Relaxed structures from a DFT study of interstitial W in ZrO2 (Pca21)

They can include metastable forms and reference structures, such as a clean host or a free molecule. Learned potentials proposed many of the starting structures, and made any amorphous part.

A periodic cell (O64WZr32, charge +6), relaxed in r2SCAN:
97
Lattice="10.5722 0 0 5.2861 -10.1442 0 5.2861 0 -10.1948" pbc="T T T"
Zr 18.726 -6.115 -10.098
Zr 10.456 -8.872 -10.011
W 14.216 -8.873 -10.011
Zr 17.264 -8.873 -10.009
Zr 13.206 -6.035 -9.988
Zr 15.919 -3.875 -9.99
Zr 10.635 -3.724 -10.027
Zr 7.921 -1.557 -10.028
Zr 13.438 -1.477 -9.921
O 15.335 -10.009 -9.132
O 12.725 -9.878 -9.076
O 19.099 -7.937 -8.995
O 15.154 -0.365 -8.974
O 14.852 -5.257 -8.86
O 9.54 -5.111 -8.767
O 6.462 -2.503 -8.782
O 11.752 -2.539 -8.755
O 13.934 -7.597 -8.652
O 17.472 -5.077 -8.722
O 14.408 -2.772 -8.662
O 9.097 -2.514 -8.671
O 12.117 -5.076 -8.624
O 12.512 -0.156 -8.608
O 11.294 -7.753 -8.469
O 16.696 -7.777 -8.392
Zr 7.926 -3.803 -7.451
Zr 10.654 -1.267 -7.46
Zr 15.847 -6.296 -7.363
Zr 13.14 -3.76 -7.351
Zr 5.213 -1.395 -7.404
Zr 10.578 -6.244 -7.342
Zr 12.929 -8.762 -7.191
Zr 18.332 -8.755 -7.184
O 11.453 -10.005 -6.455
O 16.735 -9.943 -6.326
O 14.328 -5.079 -6.251
O 12.083 -2.382 -6.253
O 8.87 -0.034 -6.312
O 9.313 -7.581 -6.213
O 14.588 -7.608 -6.188
O 6.413 -5.006 -6.186
O 9.042 -5.037 -6.178
O 6.796 -2.49 -6.23
O 9.496 -2.512 -6.17
O 3.628 -0.04 -6.205
O 11.707 -4.967 -6.131
O 14.696 -2.572 -6.101
O 11.933 -7.495 -5.968
O 17.26 -7.526 -5.875
Zr 7.978 -1.34 -4.965
Zr 10.419 -8.904 -4.928
Zr 15.706 -8.837 -4.895
Zr 7.978 -6.251 -4.857
Zr 13.262 -6.259 -4.935
Zr 5.324 -3.799 -4.912
Zr 10.499 -3.8 -4.911
Zr 13.261 -1.332 -4.887
O 6.688 -0.066 -3.951
O 11.933 -0.097 -3.859
O 9.496 -5.084 -3.651
O 14.697 -5.023 -3.723
O 11.707 -2.626 -3.693
O 9.305 -10.134 -3.639
O 14.202 -7.557 -3.622
O 12.083 -5.211 -3.569
O 6.798 -5.104 -3.594
O 6.414 -2.588 -3.638
O 9.043 -2.558 -3.643
O 3.756 -2.516 -3.572
O 9.314 -0.015 -3.614
O 11.452 -7.793 -3.5
O 8.872 -7.566 -3.518
O 6.168 -7.73 -3.371
Zr 7.641 -8.978 -2.634
Zr 13.046 -8.989 -2.64
Zr 13.14 -3.836 -2.47
Zr 5.272 -1.297 -2.459
Zr 10.578 -1.349 -2.479
Zr 10.657 -6.324 -2.36
Zr 5.214 -6.193 -2.42
Zr 7.925 -3.797 -2.37
O 6.006 -9.979 -1.361
O 11.412 -9.966 -1.433
O 12.511 -7.441 -1.216
O 9.095 -5.086 -1.152
O 3.835 -4.824 -1.163
O 12.119 -2.514 -1.2
O 3.362 -0.002 -1.177
O 11.752 -5.054 -1.068
O 6.901 -2.522 -1.099
O 9.541 -2.485 -1.056
O 6.461 -5.096 -1.042
O 4.281 -2.341 -0.963
O 4.58 -7.231 -0.851
O 13.815 -9.801 -0.831
O 7.442 -7.862 -0.752
O 10.05 -7.737 -0.696

A periodic cell (O64WZr32, charge +6), relaxed in HSE06:
97
Lattice="10.5722 0 0 5.2861 -10.1442 0 5.2861 0 -10.1948" pbc="T T T"
Zr 10.77 -3.877 -10.188
Zr 13.406 -1.227 -10.153
O 19.421 -9.541 -8.992
O 14.425 -9.932 -8.904
O 17.339 -5.339 -8.884
O 12.016 -5.211 -8.922
O 9.345 -4.901 -8.924
O 14.655 -4.831 -8.934
O 11.729 -0.287 -8.918
O 5.801 -0.11 -8.813
O 16.452 -7.851 -8.571
O 13.928 -7.162 -8.464
O 6.102 -3.005 -8.514
O 8.617 -2.259 -8.517
O 11.365 -7.843 -8.446
O 11.279 -2.888 -8.378
O 14.055 -2.132 -8.347
O 8.795 -7.375 -8.196
W 9.998 -8.938 -7.668
Zr 15.665 -6.151 -7.684
Zr 10.489 -6.009 -7.658
Zr 7.8 -3.946 -7.675
Zr 17.74 -8.985 -7.611
Zr 13.047 -3.808 -7.648
Zr 10.23 -1.241 -7.63
Zr 5.35 -1.643 -7.372
Zr 13.324 -8.672 -7.31
O 8.879 -10.005 -6.549
O 11.348 -9.835 -6.514
O 9.134 -5.024 -6.352
O 6.496 -5.16 -6.344
O 11.798 -5.187 -6.338
O 14.451 -4.904 -6.348
O 11.479 -0.094 -6.3
O 8.89 -0.018 -6.274
O 9.957 -7.59 -6.195
O 14.93 -7.537 -6.175
O 6.945 -2.564 -6.15
O 17.593 -7.84 -5.869
O 12.426 -2.804 -5.897
O 9.691 -2.403 -5.917
O 12.45 -7.803 -5.683
O 4.448 -2.266 -5.706
Zr 8.052 -6.283 -5.097
Zr 13.432 -6.198 -5.04
Zr 5.46 -3.927 -5.029
Zr 10.754 -3.885 -5.043
Zr 13.293 -1.249 -5.013
Zr 15.908 -8.86 -4.873
Zr 8.131 -1.359 -4.908
Zr 10.764 -8.74 -4.679
O 9.435 -10.081 -3.869
O 6.799 -0.091 -3.864
O 6.787 -5.263 -3.814
O 12.077 -5.255 -3.787
O 9.384 -4.97 -3.809
O 14.727 -4.937 -3.773
O 12.076 -0.121 -3.777
O 14.737 -10.118 -3.725
O 9.029 -7.521 -3.668
O 14.252 -7.478 -3.525
O 11.415 -2.853 -3.369
O 6.228 -2.788 -3.446
O 6.226 -7.87 -3.28
O 8.82 -2.342 -3.287
O 3.439 -2.25 -3.278
O 11.553 -7.849 -3.093
Zr 7.916 -8.973 -2.596
Zr 5.217 -1.228 -2.593
Zr 13.205 -8.993 -2.472
Zr 5.186 -6.259 -2.497
Zr 10.462 -6.211 -2.498
Zr 7.828 -3.927 -2.5
Zr 13.125 -3.899 -2.51
Zr 10.525 -1.288 -2.471
O 9.257 -10.002 -1.33
O 6.535 -5.233 -1.262
O 9.195 -4.926 -1.275
O 6.603 -0.218 -1.308
O 14.565 -10.035 -1.221
O 11.842 -5.297 -1.242
O 3.883 -4.952 -1.248
O 1.383 -0.226 -1.248
O 7.221 -7.912 -0.851
O 9.777 -7.341 -0.885
O 4.517 -7.333 -0.825
O 12.469 -2.862 -0.819
O 9.825 -2.267 -0.756
O 4.576 -2.241 -0.824
O 12.527 -7.997 -0.698
O 7.211 -2.859 -0.743
Zr 5.565 -8.957 -0.269
Zr 10.702 -9.012 -0.101
Zr 2.937 -1.262 -0.091
Zr 13.364 -6.312 -0.004
Zr 8.119 -6.247 -0.013
Zr 10.766 -3.918 -0.049

A periodic cell (O64WZr32, charge +5, net moment 1 μB), relaxed in HSE06:
97
Lattice="10.5722 0 0 5.2861 -10.1442 0 5.2861 0 -10.1948" pbc="T T T"
Zr 18.75 -6.137 -10.16
Zr 13.273 -5.993 -10.176
Zr 16.01 -3.887 -10.182
Zr 10.75 -3.786 -10.173
Zr 10.726 -8.932 -10.125
Zr 13.557 -1.285 -10.112
Zr 16.824 -8.905 -9.959
W 14.095 -8.839 -10.008
Zr 7.971 -1.551 -10.028
O 12.695 -9.862 -9.081
O 15.243 -10.046 -9.01
O 14.709 -5.041 -8.91
O 9.442 -4.878 -8.863
O 15.249 -0.178 -8.945
O 18.003 -10.042 -8.821
O 12.045 -5.124 -8.84
O 17.356 -5.114 -8.845
O 6.357 -2.545 -8.739
O 13.967 -7.501 -8.637
O 11.517 -2.639 -8.598
O 8.769 -7.349 -8.539
O 14.215 -2.467 -8.51
O 8.859 -2.307 -8.411
O 11.378 -7.842 -8.34
O 16.776 -7.773 -8.253
Zr 10.381 -6.273 -7.605
Zr 15.74 -6.213 -7.569
Zr 7.816 -3.868 -7.564
Zr 13.051 -3.818 -7.554
Zr 5.197 -1.409 -7.441
Zr 10.53 -1.339 -7.43
Zr 13.005 -8.709 -7.179
Zr 18.504 -8.691 -7.247
O 14.339 -10.087 -6.376
O 6.419 -0.031 -6.394
O 11.697 -0.004 -6.37
O 9.09 -10.124 -6.281
O 6.42 -5.179 -6.3
O 11.707 -5.176 -6.305
O 9.05 -4.974 -6.295
O 14.367 -4.966 -6.339
O 14.719 -7.503 -6.149
O 6.859 -2.654 -6.104
O 12.163 -2.637 -6.092
O 9.495 -7.515 -6.042
O 9.594 -2.373 -5.918
O 14.832 -2.421 -5.907
O 12.152 -7.758 -5.679
O 17.512 -7.784 -5.686
Zr 15.851 -8.946 -5.099
Zr 7.981 -1.223 -5.089
Zr 10.566 -8.99 -4.991
Zr 13.313 -6.197 -5.009
Zr 5.359 -3.89 -5.014
Zr 10.628 -3.906 -5.027
Zr 13.257 -1.247 -5.04
Zr 8.025 -6.219 -4.949
O 11.862 -0.181 -3.875
O 14.542 -9.995 -3.827
O 11.936 -5.269 -3.758
O 9.346 -4.95 -3.756
O 14.586 -4.917 -3.799
O 6.609 -0.197 -3.841
O 9.234 -9.999 -3.727
O 6.67 -5.201 -3.748
O 13.975 -7.337 -3.407
O 6.011 -2.803 -3.352
O 11.332 -2.797 -3.441
O 3.377 -2.266 -3.366
O 8.643 -2.261 -3.42
O 5.941 -7.922 -3.288
O 8.656 -7.334 -3.295
O 11.238 -7.982 -3.248
Zr 7.595 -8.99 -2.693
Zr 13.048 -9.004 -2.598
Zr 13.007 -3.896 -2.577
Zr 5.078 -6.255 -2.495
Zr 10.429 -6.318 -2.487
Zr 7.766 -3.829 -2.516
Zr 5.1 -1.208 -2.501
Zr 10.371 -1.167 -2.544
O 9.125 -4.938 -1.251
O 3.836 -4.848 -1.265
O 1.075 -0.075 -1.298
O 8.866 -10.044 -1.229
O 14.366 -9.978 -1.227
O 11.731 -5.259 -1.204
O 6.472 -5.198 -1.218
O 6.487 -0.165 -1.243
O 12.686 -7.759 -0.926
O 12.367 -2.88 -0.937
O 9.81 -2.322 -0.915
O 7.345 -7.868 -0.764
O 7.186 -2.82 -0.818
O 4.448 -2.221 -0.788
O 9.937 -7.497 -0.667
O 4.658 -7.219 -0.736

A periodic cell (O64WZr32, charge +4, net moment 2 μB), relaxed in HSE06:
97
Lattice="10.5722 0 0 5.2861 -10.1442 0 5.2861 0 -10.1948" pbc="T T T"
Zr 18.753 -6.141 -10.186
Zr 10.761 -3.815 -10.192
Zr 10.736 -8.932 -10.129
Zr 7.996 -1.48 -10.087
Zr 13.54 -1.238 -10.126
Zr 16.733 -8.88 -10.001
W 14.06 -8.805 -9.948
O 15.187 -10.051 -8.991
O 12.617 -9.919 -9.027
O 12.035 -5.166 -8.875
O 17.337 -5.141 -8.88
O 9.417 -4.859 -8.885
O 14.684 -4.937 -8.911
O 15.158 -0.098 -8.921
O 17.895 -10.054 -8.834
O 6.276 -2.596 -8.69
O 13.969 -7.396 -8.573
O 8.749 -7.322 -8.533
O 11.428 -2.728 -8.505
O 8.783 -2.254 -8.387
O 14.1 -2.349 -8.413
O 11.354 -7.861 -8.324
O 16.758 -7.785 -8.261
Zr 10.384 -6.256 -7.63
Zr 15.722 -6.202 -7.607
Zr 7.801 -3.872 -7.602
Zr 13.043 -3.85 -7.584
Zr 5.178 -1.371 -7.47
Zr 10.489 -1.297 -7.479
Zr 18.504 -8.718 -7.304
Zr 12.997 -8.728 -7.223
O 14.347 -10.06 -6.373
O 6.423 -0.06 -6.377
O 11.715 -0.067 -6.352
O 9.091 -10.093 -6.291
O 6.445 -5.215 -6.323
O 11.729 -5.23 -6.33
O 9.08 -4.941 -6.319
O 14.399 -4.931 -6.347
O 14.806 -7.467 -6.106
O 9.553 -7.481 -6.037
O 12.309 -2.77 -5.963
O 6.976 -2.724 -6.031
O 9.699 -2.308 -5.869
O 4.394 -2.336 -5.829
O 17.583 -7.84 -5.688
O 12.225 -7.806 -5.648
Zr 15.892 -8.955 -5.098
Zr 8.009 -1.217 -5.085
Zr 10.59 -8.986 -5.006
Zr 8.053 -6.221 -4.988
Zr 13.347 -6.199 -5.03
Zr 5.402 -3.897 -5.023
Zr 10.669 -3.915 -5.043
Zr 13.29 -1.248 -5.048
O 9.262 -9.997 -3.752
O 14.573 -9.988 -3.825
O 11.957 -5.276 -3.786
O 6.692 -5.213 -3.772
O 9.352 -4.952 -3.779
O 14.61 -4.92 -3.811
O 6.635 -0.203 -3.829
O 11.899 -0.2 -3.848
O 13.98 -7.322 -3.382
O 11.304 -2.839 -3.374
O 8.64 -2.233 -3.374
O 5.961 -7.943 -3.278
O 8.663 -7.333 -3.304
O 6.005 -2.829 -3.301
O 3.367 -2.246 -3.323
O 11.241 -7.995 -3.232
Zr 7.651 -9.01 -2.672
Zr 13.065 -8.999 -2.602
Zr 13.024 -3.904 -2.59
Zr 5.104 -6.268 -2.51
Zr 10.427 -6.322 -2.5
Zr 7.764 -3.827 -2.529
Zr 5.095 -1.189 -2.49
Zr 10.39 -1.173 -2.536
O 8.905 -10.066 -1.262
O 9.167 -4.886 -1.277
O 3.869 -4.849 -1.279
O 1.105 -0.112 -1.263
O 14.397 -9.95 -1.234
O 11.769 -5.266 -1.24
O 6.509 -5.212 -1.249
O 6.529 -0.184 -1.232
O 12.68 -7.774 -0.914
O 12.422 -2.906 -0.902
O 9.843 -2.271 -0.851
O 7.226 -2.852 -0.756
O 4.504 -2.211 -0.754
O 7.336 -7.871 -0.747
O 9.89 -7.377 -0.653
O 4.67 -7.213 -0.73
Zr 8.049 -5.981 -0.013
Zr 10.755 -3.889 -0.023

A periodic cell (O64WZr32, charge +3, net moment 3 μB), relaxed in HSE06:
97
Lattice="10.5722 0 0 5.2861 -10.1442 0 5.2861 0 -10.1948" pbc="T T T"
Zr 10.746 -3.846 -10.188
Zr 13.482 -1.235 -10.151
Zr 10.69 -8.921 -10.145
Zr 8.056 -1.448 -10.092
Zr 16.59 -8.907 -10.031
W 13.945 -8.761 -9.987
O 12.516 -9.935 -9.059
O 15.09 -10.122 -9.034
O 20.286 -10.122 -8.869
O 12.01 -5.181 -8.883
O 17.307 -5.166 -8.891
O 9.384 -4.87 -8.896
O 14.669 -4.889 -8.909
O 12.435 -0.008 -8.83
O 6.208 -2.639 -8.619
O 8.718 -7.312 -8.507
O 13.929 -7.305 -8.52
O 11.388 -2.78 -8.46
O 8.748 -2.262 -8.369
O 14.036 -2.296 -8.39
O 11.324 -7.866 -8.333
O 16.72 -7.827 -8.291
Zr 10.381 -6.25 -7.629
Zr 15.702 -6.214 -7.627
Zr 7.78 -3.892 -7.606
Zr 13.04 -3.862 -7.591
Zr 10.487 -1.238 -7.561
Zr 5.131 -1.323 -7.506
Zr 18.491 -8.806 -7.408
Zr 13 -8.753 -7.287
O 14.368 -10.034 -6.393
O 14.41 -4.921 -6.352
O 6.435 -0.09 -6.394
O 9.095 -10.067 -6.284
O 6.449 -5.243 -6.335
O 11.736 -5.247 -6.338
O 9.088 -4.924 -6.33
O 11.738 -0.125 -6.342
O 9.643 -7.426 -5.987
O 14.892 -7.424 -6.047
O 7.069 -2.795 -5.949
O 12.401 -2.847 -5.883
O 9.774 -2.256 -5.853
O 4.464 -2.293 -5.826
O 17.658 -7.896 -5.744
O 12.297 -7.847 -5.658
Zr 15.929 -8.961 -5.117
Zr 10.678 -3.896 -5.058
Zr 8.043 -1.214 -5.096
Zr 10.613 -8.983 -5.019
Zr 8.059 -6.245 -5.024
Zr 13.356 -6.203 -5.039
Zr 5.419 -3.902 -5.038
Zr 13.305 -1.244 -5.048
O 9.28 -9.995 -3.767
O 14.587 -9.974 -3.831
O 11.962 -5.272 -3.794
O 6.7 -5.223 -3.788
O 9.349 -4.943 -3.796
O 14.62 -4.92 -3.815
O 6.652 -0.203 -3.839
O 11.916 -0.209 -3.84
O 8.632 -2.219 -3.351
O 5.954 -7.931 -3.335
O 8.654 -7.323 -3.311
O 13.952 -7.3 -3.347
O 11.282 -2.854 -3.332
O 5.995 -2.846 -3.29
O 3.361 -2.248 -3.316
O 11.239 -7.989 -3.239
Zr 7.649 -8.999 -2.659
Zr 13.053 -8.99 -2.602
Zr 13.021 -3.904 -2.582
Zr 5.105 -6.27 -2.522
Zr 10.409 -6.306 -2.524
Zr 7.754 -3.84 -2.542
Zr 5.089 -1.192 -2.505
Zr 10.383 -1.17 -2.539
O 8.886 -10.108 -1.298
O 6.485 -5.197 -1.262
O 3.847 -4.867 -1.281
O 9.157 -4.885 -1.282
O 1.069 -0.079 -1.28
O 14.37 -9.952 -1.236
O 11.756 -5.269 -1.248
O 6.513 -0.2 -1.246
O 12.633 -7.816 -0.875
O 12.444 -2.903 -0.861
O 7.214 -7.793 -0.828
O 4.529 -2.24 -0.762
O 9.846 -2.241 -0.81
O 9.858 -7.386 -0.687
O 4.619 -7.223 -0.743
O 7.227 -2.864 -0.742
Zr 13.429 -6.166 -0.001
Zr 8.036 -6.008 -0.008
Zr 10.744 -3.884 -0.024

A periodic cell (O64WZr32, charge +2), relaxed in HSE06:
97
Lattice="10.5722 0 0 5.2861 -10.1442 0 5.2861 0 -10.1948" pbc="T T T"
Zr 16.167 -8.991 -10.165
Zr 16.036 -3.863 -10.179
Zr 13.418 -1.207 -10.164
Zr 10.604 -8.866 -10.128
Zr 10.729 -3.861 -10.145
Zr 8.139 -1.365 -10.091
W 13.381 -8.82 -10.043
O 14.721 -10 -8.873
O 20.002 -9.999 -8.85
O 12.023 -5.194 -8.888
O 17.3 -5.212 -8.892
O 9.376 -4.926 -8.903
O 14.665 -4.906 -8.905
O 12.09 -0.149 -8.883
O 6.903 -0.042 -8.867
O 13.958 -7.404 -8.599
O 11.409 -7.848 -8.478
O 8.733 -7.355 -8.493
O 6.108 -2.771 -8.451
O 16.651 -7.888 -8.44
O 11.343 -2.831 -8.375
O 8.745 -2.297 -8.374
O 13.992 -2.231 -8.374
Zr 15.709 -6.274 -7.659
Zr 18.383 -8.939 -7.598
Zr 10.423 -6.262 -7.635
Zr 7.775 -3.914 -7.607
Zr 13.068 -3.857 -7.594
Zr 5.139 -1.203 -7.584
Zr 10.448 -1.215 -7.577
Zr 13.095 -8.939 -7.357
O 6.458 -5.26 -6.363
O 9.124 -4.921 -6.357
O 14.431 -4.932 -6.355
O 14.413 -10.068 -6.283
O 9.111 -9.995 -6.306
O 11.772 -5.239 -6.348
O 11.77 -0.174 -6.329
O 6.464 -0.136 -6.311
O 14.984 -7.424 -6.041
O 17.725 -7.907 -5.889
O 9.793 -7.329 -5.932
O 12.389 -7.87 -5.775
O 7.202 -2.871 -5.846
O 12.501 -2.868 -5.822
O 4.561 -2.233 -5.85
O 9.852 -2.247 -5.819
Zr 15.999 -8.965 -5.105
Zr 8.079 -6.255 -5.106
Zr 13.381 -6.23 -5.063
Zr 5.449 -3.897 -5.075
Zr 10.735 -3.895 -5.065
Zr 13.378 -1.213 -5.051
Zr 10.676 -8.937 -5.033
Zr 8.088 -1.244 -5.008
O 9.362 -9.986 -3.756
O 14.683 -9.976 -3.772
O 12.013 -5.256 -3.792
O 6.749 -5.218 -3.81
O 9.379 -4.906 -3.805
O 14.682 -4.923 -3.806
O 6.737 -0.153 -3.791
O 12.008 -0.176 -3.774
O 6.034 -7.881 -3.441
O 8.71 -7.3 -3.417
O 13.982 -7.307 -3.36
O 11.293 -7.931 -3.271
O 6.065 -2.806 -3.328
O 11.314 -2.842 -3.291
O 3.41 -2.24 -3.296
O 8.71 -2.188 -3.243
Zr 7.744 -8.892 -2.643
Zr 13.056 -3.892 -2.551
Zr 13.078 -8.95 -2.548
Zr 5.146 -6.277 -2.516
Zr 10.397 -6.273 -2.542
Zr 7.765 -3.853 -2.548
Zr 5.152 -1.194 -2.525
Zr 10.45 -1.169 -2.503
O 6.454 -5.121 -1.277
O 3.819 -4.889 -1.258
O 9.158 -4.86 -1.278
O 6.545 -0.208 -1.252
O 9.159 -9.981 -1.167
O 14.438 -9.959 -1.235
O 11.734 -5.266 -1.238
O 6.638 -10.091 -1.141
O 6.956 -7.601 -1.012
O 12.43 -7.886 -0.809
O 9.578 -7.441 -0.812
O 4.434 -7.278 -0.825
O 12.472 -2.875 -0.8
O 4.585 -2.236 -0.76
O 7.253 -2.858 -0.717
O 9.914 -2.159 -0.72
Zr 13.355 -6.232 -0.003
Zr 8.045 -6.049 -0.028

A periodic cell (O64WZr32, charge +1, net moment 1 μB), relaxed in HSE06:
97
Lattice="10.5722 0 0 5.2861 -10.1442 0 5.2861 0 -10.1948" pbc="T T T"
Zr 10.72 -8.922 -10.159
Zr 18.671 -6.226 -10.19
Zr 10.729 -3.866 -10.168
Zr 8.12 -1.34 -10.153
Zr 13.433 -1.205 -10.179
Zr 16.285 -8.967 -10.124
W 13.698 -8.706 -9.964
O 12.298 -10.114 -8.981
O 14.877 -10.066 -8.921
O 20.086 -10.015 -8.875
O 11.993 -5.208 -8.885
O 17.292 -5.206 -8.9
O 9.367 -4.891 -8.904
O 14.661 -4.862 -8.904
O 12.2 -0.135 -8.867
O 6.094 -2.76 -8.472
O 11.279 -7.893 -8.364
O 16.648 -7.888 -8.373
O 8.666 -7.282 -8.42
O 13.909 -7.284 -8.44
O 11.337 -2.835 -8.402
O 8.715 -2.267 -8.395
O 13.973 -2.229 -8.364
Zr 18.412 -8.92 -7.573
Zr 10.399 -6.248 -7.628
Zr 15.702 -6.244 -7.646
Zr 7.774 -3.895 -7.624
Zr 13.05 -3.87 -7.609
Zr 5.11 -1.244 -7.569
Zr 10.462 -1.223 -7.587
Zr 13.012 -8.913 -7.395
O 6.466 -5.252 -6.355
O 14.423 -4.905 -6.355
O 11.765 -0.166 -6.351
O 9.107 -10.002 -6.317
O 14.404 -10.028 -6.331
O 11.765 -5.24 -6.344
O 9.109 -4.904 -6.348
O 6.437 -0.145 -6.348
O 9.794 -7.308 -5.878
O 15.052 -7.341 -5.944
O 7.172 -2.853 -5.867
O 7.178 -7.932 -5.83
O 12.471 -2.865 -5.843
O 4.535 -2.244 -5.842
O 9.832 -2.239 -5.831
O 12.401 -7.884 -5.703
Zr 15.988 -8.96 -5.12
Zr 8.079 -6.261 -5.079
Zr 13.383 -6.231 -5.062
Zr 5.444 -3.905 -5.07
Zr 10.716 -3.898 -5.067
Zr 8.077 -1.221 -5.056
Zr 13.354 -1.215 -5.068
Zr 10.67 -8.942 -5.033
O 9.343 -9.998 -3.792
O 14.645 -9.972 -3.806
O 12.001 -5.262 -3.799
O 6.731 -5.231 -3.802
O 9.366 -4.922 -3.808
O 14.665 -4.917 -3.808
O 6.708 -0.176 -3.818
O 11.977 -0.195 -3.832
O 5.984 -7.917 -3.39
O 8.678 -7.315 -3.351
O 13.957 -7.284 -3.307
O 11.29 -2.863 -3.3
O 6.023 -2.835 -3.314
O 3.376 -2.241 -3.309
O 8.654 -2.203 -3.291
O 11.268 -7.964 -3.236
Zr 7.702 -8.956 -2.635
Zr 13.073 -8.967 -2.566
Zr 13.044 -3.902 -2.56
Zr 5.133 -6.277 -2.516
Zr 10.391 -6.284 -2.53
Zr 7.76 -3.857 -2.541
Zr 5.129 -1.192 -2.538
Zr 10.421 -1.17 -2.532
O 9.052 -10.021 -1.268
O 11.75 -5.27 -1.251
O 6.459 -5.153 -1.274
O 3.827 -4.891 -1.269
O 9.162 -4.859 -1.288
O 6.543 -0.223 -1.27
O 1.159 -0.1 -1.281
O 14.417 -9.949 -1.245
O 7.078 -7.689 -1.003
O 12.554 -7.879 -0.812
O 12.469 -2.891 -0.806
O 4.581 -2.237 -0.779
O 9.754 -7.351 -0.725
O 4.557 -7.249 -0.737
O 7.241 -2.865 -0.723
O 9.877 -2.196 -0.75
Zr 8.05 -6.062 -0.006
Zr 10.742 -3.876 -0.009

A periodic cell (O64WZr32), relaxed in HSE06:
97
Lattice="10.5722 0 0 5.2861 -10.1442 0 5.2861 0 -10.1948" pbc="T T T"
Zr 10.757 -8.942 -10.16
Zr 18.657 -6.246 -10.19
Zr 13.3 -6.12 -10.175
Zr 10.711 -3.877 -10.169
Zr 8.099 -1.339 -10.18
Zr 13.429 -1.208 -10.191
Zr 16.285 -8.975 -10.119
W 13.734 -8.715 -9.993
O 12.298 -10.124 -9
O 14.886 -10.097 -8.946
O 20.095 -10.03 -8.892
O 11.956 -5.23 -8.871
O 17.271 -5.222 -8.901
O 9.34 -4.892 -8.903
O 14.64 -4.858 -8.896
O 12.203 -0.151 -8.866
O 6.07 -2.779 -8.476
O 16.642 -7.902 -8.363
O 8.642 -7.276 -8.401
O 13.938 -7.283 -8.421
O 11.319 -2.85 -8.399
O 8.689 -2.272 -8.393
O 13.952 -2.234 -8.361
O 11.237 -7.915 -8.319
Zr 18.402 -8.931 -7.58
Zr 15.687 -6.251 -7.647
Zr 10.374 -6.248 -7.621
Zr 7.755 -3.902 -7.629
Zr 13.035 -3.881 -7.611
Zr 5.093 -1.264 -7.569
Zr 10.444 -1.228 -7.596
Zr 12.977 -8.901 -7.441
O 14.388 -10.025 -6.36
O 14.407 -4.913 -6.351
O 6.424 -0.158 -6.361
O 11.757 -0.179 -6.355
O 9.097 -10.011 -6.329
O 6.456 -5.259 -6.347
O 11.753 -5.252 -6.34
O 9.096 -4.91 -6.346
O 9.791 -7.307 -5.859
O 15.061 -7.335 -5.921
O 7.155 -2.857 -5.874
O 7.174 -7.946 -5.835
O 12.458 -2.876 -5.842
O 4.523 -2.258 -5.842
O 9.82 -2.243 -5.828
O 12.407 -7.904 -5.688
Zr 15.984 -8.972 -5.122
Zr 8.068 -6.28 -5.069
Zr 13.38 -6.251 -5.056
Zr 5.432 -3.918 -5.061
Zr 10.706 -3.911 -5.065
Zr 8.062 -1.216 -5.081
Zr 13.34 -1.217 -5.066
Zr 10.664 -8.956 -5.037
O 9.345 -10.027 -3.818
O 14.622 -9.984 -3.827
O 11.994 -5.277 -3.801
O 6.727 -5.25 -3.792
O 9.354 -4.935 -3.807
O 14.663 -4.941 -3.802
O 6.697 -0.196 -3.828
O 11.959 -0.221 -3.828
O 5.956 -7.939 -3.398
O 8.669 -7.338 -3.35
O 13.941 -7.294 -3.287
O 6.007 -2.859 -3.311
O 11.271 -2.889 -3.299
O 3.359 -2.268 -3.319
O 8.628 -2.218 -3.305
O 11.256 -7.989 -3.23
Zr 7.695 -8.976 -2.563
Zr 13.06 -8.985 -2.569
Zr 13.032 -3.925 -2.557
Zr 10.398 -1.188 -2.554
Zr 5.137 -6.307 -2.502
Zr 10.367 -6.306 -2.526
Zr 7.75 -3.872 -2.525
Zr 5.113 -1.204 -2.545
O 9.061 -10.081 -1.305
O 14.416 -9.961 -1.262
O 11.738 -5.291 -1.253
O 6.429 -5.146 -1.272
O 3.807 -4.916 -1.265
O 9.143 -4.89 -1.286
O 1.123 -0.171 -1.285
O 6.542 -0.242 -1.276
O 7.063 -7.667 -1.05
O 12.565 -7.897 -0.813
O 12.45 -2.917 -0.807
O 4.562 -2.267 -0.788
O 9.851 -2.226 -0.765
O 9.777 -7.359 -0.736
O 4.564 -7.259 -0.703
O 7.228 -2.872 -0.714
Zr 10.716 -3.903 -0.022
